Relaxed structures: CaSnO3

The amount of Ga in CaSnO3 was varied, by putting it in place of one Sn atom in cells of 40 and 20 atoms. In each cell the atoms and the lattice relaxed.

Ga substituting for Sn in CaSnO3 (R-3), 12.5% Ga, spin-polarized, relaxed in r2SCAN:
{"group": "R3", "cell": {"a": 10.955, "c": 15.279}, "sites": [["Ca", "3a", 0, 0, 0.1413], ["Ca", "3a", 0, 0, 0.8629], ["Ca", "9b", 0.0039, 0.501, 0.1364], ["Ca", "9b", 0.1667, 0.8324, 0.1956], ["Ga", "3a", 0, 0, 0.3453], ["O", "9b", 0.0091, 0.6937, 0.0767], ["O", "9b", 0.0115, 0.1965, 0.0765], ["O", "9b", 0.0167, 0.1571, 0.7427], ["O", "9b", 0.0268, 0.3515, 0.5905], ["O", "9b", 0.0287, 0.852, 0.5907], ["O", "9b", 0.147, 0.6754, 0.5908], ["O", "9b", 0.1522, 0.1393, 0.2581], ["O", "9b", 0.1701, 0.0276, 0.4073], ["Sn", "3a", 0, 0, 0.6549], ["Sn", "9b", 0.1664, 0.3342, 0.6788], ["Sn", "9b", 0.1683, 0.8297, 0.9878]]}

Ga substituting for Sn in CaSnO3 (R-3), 12.5% Ga, spin-polarized, relaxed in PBEsol:
{"group": "R3", "cell": {"a": 10.958, "c": 15.203}, "sites": [["Ca", "3a", 0, 0, 0.1414], ["Ca", "3a", 0, 0, 0.8629], ["Ca", "9b", 0.0043, 0.5011, 0.1361], ["Ca", "9b", 0.1666, 0.8323, 0.1957], ["Ga", "3a", 0, 0, 0.3458], ["O", "9b", 0.0093, 0.6935, 0.0775], ["O", "9b", 0.0121, 0.1964, 0.0773], ["O", "9b", 0.0158, 0.1565, 0.7433], ["O", "9b", 0.0267, 0.351, 0.5897], ["O", "9b", 0.0287, 0.8514, 0.5898], ["O", "9b", 0.1477, 0.6759, 0.59], ["O", "9b", 0.1514, 0.1395, 0.2576], ["O", "9b", 0.1706, 0.0279, 0.4082], ["Sn", "3a", 0, 0, 0.6544], ["Sn", "9b", 0.1663, 0.3342, 0.6793], ["Sn", "9b", 0.1683, 0.8295, 0.9874]]}

Ga substituting for Sn in CaSnO3 (R-3), 25% Ga, spin-polarized, relaxed in r2SCAN:
20
Lattice="2.7248 -4.7194 0 2.7248 4.7194 0 0 3.1463 10.1811" pbc="T T T"
Sn 2.725 -1.573 0.179
O 2.057 0.118 1.133
O 4.319 1.723 1.133
O 1.798 2.879 1.133
Ca 2.725 4.719 2.09
Ca 2.725 1.573 2.93
O 3.832 -0.162 3.926
O 0.668 1.482 3.926
O 3.674 3.4 3.926
Sn 2.725 -1.573 4.912
Sn 2.725 4.719 5.279
O 1.774 -0.263 6.264
O 4.79 1.668 6.264
O 1.61 3.315 6.264
Ca 2.725 1.573 7.201
Ca 2.725 -1.573 8.134
O 3.739 0.275 9.036
O 1.093 1.344 9.036
O 3.342 3.101 9.036
Ga 2.725 4.719 10.009

Ga substituting for Sn in CaSnO3 (R-3), 25% Ga, spin-polarized, relaxed in PBEsol:
20
Lattice="2.7258 -4.7212 0 2.7258 4.7212 0 0 3.1475 10.128" pbc="T T T"
Sn 2.726 -1.574 0.182
O 2.054 0.124 1.136
O 4.317 1.717 1.136
O 1.806 2.88 1.136
Ca 2.726 4.721 2.071
Ca 2.726 1.574 2.913
O 3.836 -0.157 3.894
O 0.672 1.477 3.894
O 3.669 3.4 3.894
Sn 2.726 -1.574 4.88
Sn 2.726 4.721 5.258
O 1.781 -0.261 6.243
O 4.787 1.673 6.243
O 1.609 3.309 6.243
Ca 2.726 1.574 7.168
Ca 2.726 -1.574 8.102
O 3.736 0.271 8.98
O 1.093 1.35 8.98
O 3.349 3.099 8.98
Ga 2.726 4.721 9.945
